Relaxed structures: Hf4Zr4CN7

One point defect at a time was put into Hf4Zr4CN7: Zr vacancy (site 2 of 4); Zr vacancy (site 3 of 4); O interstitial. The perfect cell has 48 atoms. Its lattice was held, and the atoms relaxed.

Hf4Zr4CN7 (Cm), relaxed in r2SCAN:
{"group": "Cm", "cell": {"a": 5.598, "b": 3.232, "c": 21.243, "beta": 95.04}, "sites": [["C", "2a", 0.0618, 0, 0.1852], ["Hf", "2a", 0.1254, 0, 0.3763], ["Hf", "2a", 0.2502, 0, 0.7504], ["Hf", "2a", 0.3751, 0, 0.1255], ["Hf", "2a", 0.4993, 0.5, 0.9979], ["N", "2a", 0.0635, 0.5, 0.6905], ["N", "2a", 0.1865, 0.5, 0.0592], ["N", "2a", 0.1878, 0, 0.5634], ["N", "2a", 0.3118, 0.5, 0.4354], ["N", "2a", 0.3134, 0, 0.9401], ["N", "2a", 0.4364, 0.5, 0.8093], ["N", "2a", 0.4389, 0, 0.3169], ["Zr", "2a", 0.0003, 0.5, 0.5007], ["Zr", "2a", 0.1251, 0.5, 0.8753], ["Zr", "2a", 0.2497, 0.5, 0.2486], ["Zr", "2a", 0.3749, 0.5, 0.6253]]}

Hf4Zr4CN7 (Cm), relaxed in PBEsol:
{"group": "Cm", "cell": {"a": 5.563, "b": 3.212, "c": 21.077, "beta": 95.05}, "sites": [["C", "2a", 0.0619, 0, 0.1856], ["Hf", "2a", 0.1254, 0, 0.3763], ["Hf", "2a", 0.2502, 0, 0.7503], ["Hf", "2a", 0.3749, 0, 0.125], ["Hf", "2a", 0.4994, 0.5, 0.998], ["N", "2a", 0.0633, 0.5, 0.69], ["N", "2a", 0.1866, 0.5, 0.0595], ["N", "2a", 0.1877, 0, 0.5633], ["N", "2a", 0.312, 0.5, 0.4361], ["N", "2a", 0.3131, 0, 0.9393], ["N", "2a", 0.4366, 0.5, 0.81], ["N", "2a", 0.4387, 0, 0.3163], ["Zr", "2a", 0.0003, 0.5, 0.5006], ["Zr", "2a", 0.125, 0.5, 0.8751], ["Zr", "2a", 0.2499, 0.5, 0.2492], ["Zr", "2a", 0.3749, 0.5, 0.6254]]}

A neutral Zr vacancy (site 2 of 4) in Hf4Zr4CN7 (Cm), 48-atom cell, relaxed in r2SCAN:
47
Lattice="-4.848 -2.799 0 4.848 -2.799 0 1.616 0.933 21.1604" pbc="T T T"
N 1.615 -4.665 1.255
N 0 -1.867 1.255
N 3.233 -1.865 1.254
Hf 0.001 -3.731 2.662
Hf -1.616 -0.934 2.669
Hf 1.615 -0.932 2.669
C -1.614 -2.799 3.931
C 1.614 -2.8 3.931
C 4.849 -2.798 3.931
Zr 1.612 -4.663 5.28
Zr 0 -1.871 5.28
Zr 3.236 -1.864 5.278
N 0.001 -3.731 6.716
N -1.616 -0.935 6.734
N 1.615 -0.932 6.734
Hf -1.579 -2.82 8.015
Hf 1.579 -2.82 8.014
Hf 4.848 -2.756 8.015
N -3.167 -1.904 9.178
N 3.167 -1.904 9.177
N 0 -1.791 9.178
Zr 3.232 -3.731 10.649
Zr 1.616 -0.934 10.649
N -1.675 -2.765 11.936
N 1.674 -2.765 11.937
N 0 -0.068 11.936
Zr 1.539 -4.621 13.165
Zr 0 -1.955 13.165
Zr 3.309 -1.822 13.166
N 0 -3.732 14.63
N -1.616 -0.933 14.586
N 1.616 -0.933 14.586
Hf -1.605 -2.805 15.852
Hf 1.605 -2.806 15.853
Hf 4.848 -2.786 15.852
N -3.228 -1.868 17.105
N 0 -1.861 17.105
N 3.228 -1.868 17.105
Zr 0 -3.732 18.523
Zr -1.615 -0.933 18.505
Zr 1.616 -0.932 18.505
N -1.619 -2.797 19.893
N 1.62 -2.797 19.893
N 0 -0.004 19.893
Hf -3.231 -1.867 21.113
Hf -0.001 -1.864 21.113
Hf 3.231 -1.867 21.113

A neutral Zr vacancy (site 2 of 4) in Hf4Zr4CN7 (Cm), 48-atom cell, relaxed in PBEsol:
47
Lattice="-4.8181 -2.7817 0 4.8181 -2.7817 0 1.606 0.9272 20.9953" pbc="T T T"
N -3.212 -1.854 1.253
N 0 -1.855 1.253
N 3.213 -1.854 1.252
Hf 0.001 -3.708 2.633
Hf -1.606 -0.929 2.64
Hf 1.605 -0.926 2.64
C -1.604 -2.782 3.909
C 1.604 -2.783 3.909
C 4.819 -2.78 3.909
Zr 3.216 -1.852 5.249
Zr 1.602 -4.634 5.252
Zr 0 -1.859 5.252
N 0.001 -3.708 6.648
N -1.606 -0.929 6.672
N 1.605 -0.927 6.672
Hf -1.567 -2.805 7.952
Hf 1.567 -2.804 7.951
Hf 4.818 -2.737 7.952
N -3.155 -1.887 9.127
N 3.154 -1.888 9.126
N 0 -1.789 9.127
Zr 3.212 -3.708 10.55
Zr 1.607 -0.928 10.55
N -1.657 -2.752 11.843
N 1.657 -2.752 11.845
N 0 -0.059 11.843
Zr 1.54 -4.599 13.07
Zr 0 -1.93 13.07
Zr 3.277 -1.817 13.071
N 0 -3.709 14.495
N -1.606 -0.927 14.457
N 1.606 -0.927 14.457
Hf -1.596 -2.787 15.727
Hf 1.596 -2.788 15.727
Hf 4.818 -2.77 15.727
N -3.209 -1.856 16.987
N 0 -1.851 16.987
N 3.209 -1.856 16.987
Zr 0 -3.709 18.372
Zr -1.605 -0.927 18.356
Zr 1.606 -0.927 18.356
N -1.608 -2.78 19.717
N 1.609 -2.78 19.717
N 0 -0.003 19.717
Hf -3.21 -1.856 20.952
Hf -0.001 -1.852 20.952
Hf 3.21 -1.856 20.952

A neutral Zr vacancy (site 3 of 4) in Hf4Zr4CN7 (Cm), 48-atom cell, relaxed in r2SCAN:
47
Lattice="-4.848 -2.799 0 4.848 -2.799 0 1.616 0.933 21.1604" pbc="T T T"
N -3.232 -1.866 1.246
N 0 -1.866 1.245
N 3.232 -1.866 1.246
Hf 0.001 -3.733 2.657
Hf 3.231 -3.731 2.657
Hf 1.616 -0.933 2.657
C -1.616 -2.799 3.924
C 1.616 -2.799 3.924
C 0 0 3.924
Zr 1.615 -4.664 5.274
Zr 0 -1.866 5.255
Zr 3.232 -1.867 5.274
N 0 -3.732 6.727
N -1.616 -0.933 6.727
N 1.615 -0.934 6.727
Hf -1.599 -2.789 7.986
Hf 1.599 -2.789 7.987
Hf 0 -0.019 7.987
N -3.232 -1.866 9.239
N 0 -1.866 9.2
N 3.232 -1.866 9.239
Zr 0 -3.638 10.663
Zr -1.534 -0.98 10.663
Zr 1.534 -0.98 10.663
N -1.679 -2.836 11.9
N 1.679 -2.835 11.901
N 4.848 -2.726 11.901
Zr -3.232 -1.866 13.184
Zr 3.232 -1.866 13.184
N 0 -3.811 14.647
N 3.163 -3.692 14.647
N 1.685 -0.893 14.648
Hf -1.577 -2.776 15.822
Hf 1.577 -2.776 15.821
Hf 0 -0.046 15.821
N 1.616 -4.663 17.1
N -0.001 -1.867 17.111
N 3.233 -1.867 17.1
Zr 0.001 -3.722 18.502
Zr -1.607 -0.937 18.502
Zr 1.607 -0.938 18.503
N -1.615 -2.799 19.883
N 1.616 -2.799 19.883
N 0 0 19.883
Hf -3.232 -1.866 21.102
Hf 0 -1.866 21.119
Hf 3.232 -1.866 21.102

A neutral Zr vacancy (site 3 of 4) in Hf4Zr4CN7 (Cm), 48-atom cell, relaxed in PBEsol:
47
Lattice="-4.8181 -2.7817 0 4.8181 -2.7817 0 1.606 0.9272 20.9953" pbc="T T T"
N 1.606 -4.636 1.245
N 0 -1.854 1.244
N 3.212 -1.855 1.245
Hf 0 -3.71 2.627
Hf 3.211 -3.708 2.627
Hf 1.606 -0.927 2.627
C -1.606 -2.782 3.901
C 1.606 -2.782 3.901
C 0 0 3.901
Zr 1.605 -4.636 5.244
Zr 0 -1.855 5.226
Zr 3.212 -1.855 5.244
N 0 -3.709 6.662
N -1.606 -0.927 6.662
N 1.605 -0.928 6.662
Hf -1.59 -2.773 7.923
Hf 1.591 -2.773 7.923
Hf 0 -0.018 7.923
N -3.212 -1.855 9.183
N 0 -1.855 9.151
N 3.212 -1.855 9.183
Zr 0 -3.63 10.574
Zr -1.538 -0.967 10.574
Zr 1.537 -0.967 10.573
N -1.661 -2.813 11.805
N 1.661 -2.813 11.807
N 4.818 -2.719 11.807
Zr -3.212 -1.855 13.097
Zr 3.212 -1.854 13.097
N 0 -3.778 14.515
N 3.152 -3.674 14.515
N 1.667 -0.892 14.516
Hf -1.565 -2.758 15.699
Hf 1.565 -2.758 15.697
Hf 0 -0.047 15.697
N 1.606 -4.635 16.977
N -0.001 -1.855 16.997
N 3.213 -1.855 16.977
Zr 0.001 -3.702 18.352
Zr -1.6 -0.93 18.352
Zr 1.6 -0.931 18.353
N -1.605 -2.781 19.708
N 1.606 -2.781 19.708
N 0 0 19.708
Hf -3.212 -1.855 20.942
Hf 3.212 -1.855 20.942
Hf 0 -1.854 20.954

A neutral O interstitial in Hf4Zr4CN7 (Cm), 48-atom cell, relaxed in r2SCAN:
49
Lattice="-4.848 -2.799 0 4.848 -2.799 0 1.616 0.933 21.1604" pbc="T T T"
N -3.225 -1.862 1.189
N 0 -1.874 1.189
N 3.225 -1.862 1.189
Hf 0.001 -3.737 2.589
Hf -1.611 -0.93 2.588
Hf 1.612 -0.93 2.589
C 0.001 0 3.673
C -1.616 -2.799 3.895
C 1.616 -2.799 3.895
Zr -3.226 -1.863 5.226
Zr 0 -1.873 5.227
Zr 3.226 -1.862 5.227
O 0 0 6.017
N 0 -3.444 6.805
N -1.866 -1.077 6.805
N 1.865 -1.077 6.805
Hf -1.616 -2.799 7.995
Hf 1.616 -2.799 7.995
Hf 0 0 8.042
N -3.267 -1.886 9.284
N 3.266 -1.886 9.285
N 0 -1.826 9.285
Zr 0.001 -3.715 10.664
Zr -1.634 -0.943 10.664
Zr 1.631 -0.941 10.664
N 0 0 11.942
N -1.616 -2.799 11.977
N 1.616 -2.799 11.977
Zr -3.233 -1.867 13.254
Zr 0 -1.864 13.251
Zr 3.234 -1.867 13.251
N 0 -3.732 14.626
N -1.616 -0.933 14.626
N 1.616 -0.933 14.626
Hf -1.616 -2.799 15.882
Hf 1.616 -2.799 15.882
Hf 0 0 15.882
N -3.233 -1.867 17.121
N 0 -1.865 17.117
N 3.233 -1.867 17.117
Zr -0.002 -3.732 18.498
Zr -1.612 -0.931 18.498
Zr 1.615 -0.935 18.498
N -1.612 -2.801 19.853
N 1.616 -2.794 19.853
N -0.004 -0.002 19.853
Hf -3.232 -1.866 21.054
Hf 0 -1.865 21.071
Hf 3.232 -1.866 21.071

A neutral O interstitial in Hf4Zr4CN7 (Cm), 48-atom cell, relaxed in PBEsol:
49
Lattice="-4.8181 -2.7817 0 4.8181 -2.7817 0 1.606 0.9272 20.9953" pbc="T T T"
N -3.206 -1.851 1.188
N 0 -1.862 1.188
N 3.205 -1.85 1.188
Hf 0.001 -3.713 2.562
Hf -1.601 -0.925 2.561
Hf 1.603 -0.925 2.562
C 0.001 0 3.658
C -1.606 -2.782 3.869
C 1.606 -2.781 3.869
Zr 0 -1.872 5.199
Zr -3.198 -1.846 5.199
Zr 3.197 -1.846 5.199
O 0 0 5.947
N 0 -3.445 6.74
N -1.835 -1.059 6.74
N 1.834 -1.059 6.74
Hf -1.606 -2.782 7.944
Hf 1.606 -2.782 7.944
Hf 0 0 7.973
N -3.239 -1.87 9.221
N 3.239 -1.87 9.222
N 0 -1.824 9.222
Zr 0.001 -3.696 10.576
Zr -1.619 -0.935 10.576
Zr 1.617 -0.933 10.576
N -1.606 -2.782 11.881
N 1.606 -2.782 11.881
N 0 0 11.852
Zr -3.215 -1.856 13.154
Zr 0 -1.851 13.152
Zr 3.215 -1.856 13.152
N 0 -3.709 14.501
N -1.606 -0.927 14.501
N 1.606 -0.928 14.501
Hf -1.606 -2.782 15.754
Hf 1.606 -2.782 15.754
Hf 0 0 15.756
N -3.213 -1.855 17.001
N 0 -1.854 16.997
N 3.213 -1.855 16.997
Zr -0.002 -3.708 18.351
Zr -1.603 -0.926 18.351
Zr 1.606 -0.93 18.351
N -1.602 -2.784 19.682
N 1.606 -2.777 19.682
N -0.004 -0.002 19.681
Hf -3.212 -1.855 20.893
Hf 0 -1.854 20.91
Hf 3.212 -1.854 20.91
